Crystal record: CdHgSeS (R-3m)

CdHgSeS was built from CdSe (Fm-3m) by replacing 50% of the Cd by Hg in an ordered pattern, then rearranging the Hg and Cd atoms into a pattern of space group R-3m, then making a 2 + 2 superlattice of Se and S (0001) planes ({111} on the underlying cubic axes).

Our DFT code relaxed the cell in r2SCAN, with our DFT code's soft PAW datasets, plane waves to 500 eV, Gaussian smearing of 0.1 eV. A copy was also relaxed with PBEsol (our DFT code) and the machine-learned potential PET-OMAD-S.

Computing times, on virtual CPUs of a shared AMD EPYC server
Method | k-points | One run
r2SCAN (our DFT code) | 11×11×11 | 3.9 min on 1 CPU
r2SCAN (VASP) | 11×11×11 | not given
PBEsol (our DFT code) | 11×11×11 | 2.2 min on 1 CPU
PET-OMAD-S | n/a | under 1 s on 1 CPU
One run is the wall time to compute the 8-atom cell from scratch, at fixed geometry with those k-points, plus any analysis of its bands, orbitals and charges, which differs between methods.

A machine-learned potential finds that this structure, once disturbed, distorts and gains at least 129 meV per atom. The formation energy's elemental references include the S8 molecule. The density of states is a broadened average over interpolated bands, and can be 20% or more from the value at the Fermi level itself.

{"space_group": "R-3m (No. 166, hexagonal axes)", "abc_angstrom": [3.96, 3.96, 38.94], "angles": [90, 90, 120], "sites": [["S", "6c", 0, 0, 0.3724], ["Se", "6c", 0, 0, 0.1242], ["Hg", "6c", 0, 0, 0.2534], ["Cd", "3a", 0, 0, 0], ["Cd", "3b", 0, 0, 0.5]]}

Method | Formation energy (eV/atom) | Volume per atom (Å³) | Density of states within 0.4 eV of E_F (states/eV per atom)
r2SCAN | −0.371 | 22.04 | 0.35
PBEsol | −0.281 | 21.29 | 0.38
PET-OMAD-S | −0.281 | 21.28 | n/a

It has no band gap in r2SCAN, and the states at the Fermi level are mainly Se p and S p.

At 0 K, PET-OMAD-S finds it unstable, with imaginary vibration at the zone centre (down to 66i cm⁻¹).